Relaxed structures: CuInTe2

In CuInTe2, every Cu atom was replaced by Li or Ag. Each began in the structure of CuInTe2, and the atoms and the lattice relaxed within its symmetry.

LiInTe2 (I-42d), relaxed in LDA (Quantum ESPRESSO):
{"group": "I-42d", "cell": {"a": 6.295, "c": 12.466}, "sites": [["In", "4b", 0, 0, 0.5], ["Li", "4a", 0, 0, 0], ["Te", "8d", 0.2361, 0.25, 0.125]]}
